Relaxed structures: Cs2TeCl4Br2

Films of Cs2TeCl4Br2 with (100) faces were cut to different thicknesses. Each has the bulk's composition, and bare surfaces. Indices refer to the conventional cell of the ordered crystal (I4/mmm). On the cubic axes of the simpler crystal in which Cl and Br aren't told apart, (100) is of the type {110}. The in-plane lattice was held at the bulk's, and all atoms relaxed.

The (100) surface of Cs2TeCl4Br2 (I4/mmm), 3.8 Å film, relaxed in r2SCAN+D4:
9
Lattice="7.5905 0 0 0 10.5033 0 0 0 16.6031" pbc="T T F"
Cl 1.951 5.252 6.524
Cl 5.64 5.252 6.524
Br 3.795 2.513 8.302
Cs 0 2.971 8.302
Te 3.795 5.252 8.302
Cs 0 7.532 8.302
Br 3.795 7.99 8.302
Cl 1.951 5.252 10.079
Cl 5.64 5.252 10.079

The (100) surface of Cs2TeCl4Br2 (I4/mmm), 7.5 Å film, relaxed in r2SCAN+D4:
18
Lattice="7.5905 0 0 0 10.5033 0 0 0 20.3778" pbc="T T F"
Cl 1.921 5.252 6.543
Cl 5.669 5.252 6.543
Br 3.795 2.529 8.2
Te 3.795 5.252 8.202
Br 3.795 7.975 8.2
Cs 0 2.776 8.481
Cs 0 7.727 8.481
Cl 2.016 5.252 10.137
Cl 5.574 5.252 10.137
Cl 1.779 0 10.24
Cl 5.812 0 10.24
Cs 3.795 2.476 11.896
Cs 3.795 8.028 11.896
Te 0 0 12.175
Br 0 2.723 12.177
Br 0 7.78 12.177
Cl 1.874 0 13.834
Cl 5.716 0 13.834

The (100) surface of Cs2TeCl4Br2 (I4/mmm), 11.3 Å film, relaxed in r2SCAN+D4:
27
Lattice="7.5905 0 0 0 10.5033 0 0 0 24.1524" pbc="T T F"
Cl 1.926 5.252 6.51
Cl 5.664 5.252 6.51
Br 3.795 2.528 8.241
Te 3.795 5.252 8.194
Br 3.795 7.976 8.241
Cs 0 2.802 8.395
Cs 0 7.701 8.395
Cl 2.001 5.252 10.09
Cl 5.59 5.252 10.09
Cl 1.797 0 10.256
Cl 5.793 0 10.256
Te 0 0 12.076
Br 0 2.716 12.076
Cs 3.795 2.68 12.076
Br 0 7.787 12.076
Cs 3.795 7.823 12.076
Cl 1.797 0 13.896
Cl 5.793 0 13.896
Cl 2.001 5.252 14.062
Cl 5.59 5.252 14.062
Cs 0 2.802 15.757
Cs 0 7.701 15.757
Br 3.795 2.528 15.911
Br 3.795 7.976 15.911
Te 3.795 5.252 15.958
Cl 1.926 5.252 17.642
Cl 5.664 5.252 17.642

The (100) surface of Cs2TeCl4Br2 (I4/mmm), 15.1 Å film, relaxed in r2SCAN+D4:
36
Lattice="7.5905 0 0 0 10.5033 0 0 0 27.927" pbc="T T F"
Cl 1.926 5.252 6.499
Cl 5.665 5.252 6.499
Br 3.795 2.528 8.214
Te 3.795 5.252 8.176
Br 3.795 7.975 8.214
Cs 0 2.798 8.405
Cs 0 7.706 8.405
Cl 2.002 5.252 10.082
Cl 5.588 5.252 10.082
Cl 1.796 0 10.232
Cl 5.794 0 10.232
Cs 3.795 2.651 12.016
Cs 3.795 7.852 12.016
Te 0 0 12.071
Br 0 2.715 12.104
Br 0 7.788 12.104
Cl 1.81 0 13.859
Cl 5.78 0 13.859
Cl 1.985 5.252 14.068
Cl 5.606 5.252 14.068
Br 3.795 2.536 15.823
Br 3.795 7.967 15.823
Cs 0 2.601 15.911
Te 3.795 5.252 15.856
Cs 0 7.902 15.911
Cl 1.999 5.252 17.695
Cl 5.591 5.252 17.695
Cl 1.793 0 17.845
Cl 5.798 0 17.845
Cs 3.795 2.454 19.522
Cs 3.795 8.049 19.522
Br 0 2.723 19.713
Br 0 7.78 19.713
Te 0 0 19.751
Cl 1.869 0 21.428
Cl 5.721 0 21.428
